Relaxed structures: SiGe

In SiGe, one Si atom in 16 was replaced by B, Al or Sb. All runs used one cell of 32 atoms, in which the atoms and the lattice relaxed.

B substituting for Si in SiGe (F-43m), 1 in 16, relaxed in PBEsol (VASP):
{"group": "I-43m", "cell": {"a": 10.978}, "sites": [["B", "2a", 0, 0, 0], ["Ge", "8c", 0.1113, 0.1113, 0.1113], ["Ge", "24g", 0.1253, 0.3732, 0.3732], ["Si", "6b", 0, 0, 0.5], ["Si", "24g", 0.0015, 0.2459, 0.2459]]}

Al substituting for Si in SiGe (F-43m), 1 in 16, relaxed in PBEsol (VASP):
{"group": "I-43m", "cell": {"a": 11.102}, "sites": [["Al", "2a", 0, 0, 0], ["Ge", "8c", 0.1273, 0.1273, 0.1273], ["Ge", "24g", 0.1241, 0.1241, 0.6256], ["Si", "6b", 0, 0, 0.5], ["Si", "24g", 0.0016, 0.2508, 0.2508]]}

Sb substituting for Si in SiGe (F-43m), 1 in 16, relaxed in PBEsol (VASP):
{"group": "I-43m", "cell": {"a": 11.136}, "sites": [["Ge", "8c", 0.1364, 0.1364, 0.1364], ["Ge", "24g", 0.1239, 0.1239, 0.6247], ["Sb", "2a", 0, 0, 0], ["Si", "6b", 0, 0, 0.5], ["Si", "24g", 0.0015, 0.2528, 0.7472]]}
